Relaxed structures: AlIn3O6

One point defect at a time was put into AlIn3O6: Al vacancy; Al-on-In antisite (site 2 of 3); H interstitial. The perfect cell has 40 atoms. Its lattice was held, and the atoms relaxed.

A neutral Al vacancy in AlIn3O6 (R3), 40-atom cell, spin-polarized, relaxed in PBE (Quantum ESPRESSO):
{"group": "R3", "cell": {"a": 10.762, "c": 14.234}, "sites": [["Al", "9b", 0.1666, 0.3334, 0.9843], ["In", "3a", 0, 0, 0.1391], ["In", "3a", 0, 0, 0.356], ["In", "3a", 0, 0, 0.8541], ["In", "9b", 0.0052, 0.5053, 0.1409], ["In", "9b", 0.0054, 0.5018, 0.3576], ["In", "9b", 0.0059, 0.5013, 0.8638], ["O", "9b", 0.0015, 0.3176, 0.9217], ["O", "9b", 0.0037, 0.8179, 0.9185], ["O", "9b", 0.0225, 0.8312, 0.5802], ["O", "9b", 0.0274, 0.1899, 0.0761], ["O", "9b", 0.0288, 0.6924, 0.0738], ["O", "9b", 0.1548, 0.0048, 0.7555], ["O", "9b", 0.1644, 0.4719, 0.0775], ["O", "9b", 0.1671, 0.1435, 0.25]]}

A neutral Al-on-In antisite (site 2 of 3) in AlIn3O6 (R3), 40-atom cell, relaxed in PBE (Quantum ESPRESSO):
{"group": "R3", "cell": {"a": 10.762, "c": 14.234}, "sites": [["Al", "3a", 0, 0, 0.3476], ["Al", "3a", 0, 0, 0.652], ["Al", "9b", 0.1705, 0.3415, 0.9852], ["In", "3a", 0, 0, 0.1401], ["In", "3a", 0, 0, 0.8652], ["In", "9b", 0.0001, 0.501, 0.3571], ["In", "9b", 0.0006, 0.5025, 0.8655], ["In", "9b", 0.0078, 0.5013, 0.1398], ["O", "9b", 0.0008, 0.3165, 0.9181], ["O", "9b", 0.0031, 0.8127, 0.9188], ["O", "9b", 0.0192, 0.853, 0.5863], ["O", "9b", 0.0296, 0.691, 0.0784], ["O", "9b", 0.0302, 0.1955, 0.078], ["O", "9b", 0.1459, 0.0076, 0.7442], ["O", "9b", 0.1557, 0.1407, 0.2555], ["O", "9b", 0.1734, 0.0202, 0.4047]]}

A neutral H interstitial in AlIn3O6 (R3), 40-atom cell, relaxed in PBE (Quantum ESPRESSO):
41
Lattice="0.4103 -5.6564 -5.3811 7.8179 0 0 0.4103 -5.6564 5.3811" pbc="T T T"
O 6.112 -5.787 -4.372
O 1.304 -6.394 -3.446
O 3.339 -4.769 -3.425
In 3.401 -7.012 -2.703
In 7.198 -6.899 -2.676
In 5.327 -4.449 -2.676
Al 1.563 -4.653 -2.582
O 7.558 -4.774 -1.957
O 5.204 -6.502 -1.667
O 1.995 -2.987 -1.675
O 2.422 -8.633 -1.641
O 2.368 -5.602 -1.172
O 5.406 -9.154 -0.849
O 4.99 -3.523 -0.803
O 7.5 -7.621 -0.685
O 7.054 -1.931 -0.698
In 7.371 -9.812 -0.064
In 1.66 -7.193 -0.07
In 3.573 -9.727 -0.022
Al 5.612 -7.351 0.011
In 7.054 -4.126 0.011
In 3.103 -4.019 0.034
Al 5.212 -1.709 0.005
In 1.203 -1.616 0.018
O 3.797 -7.59 0.683
O 3.408 -1.891 0.668
O 6.095 -5.791 1
O 1.076 -3.696 1.037
O 1.335 -9.337 1.203
O 6.368 -8.453 1.518
O 5.945 -2.78 1.51
H 0.92 -8.625 1.758
O 1.269 -6.461 1.892
O 3.32 -4.796 2.002
In 5.3 -4.439 2.646
In 3.343 -6.989 2.708
In 7.143 -6.851 2.713
Al 1.493 -4.548 2.711
O 7.513 -4.724 3.345
O 5.166 -6.477 3.727
O 2.208 -5.597 4.238
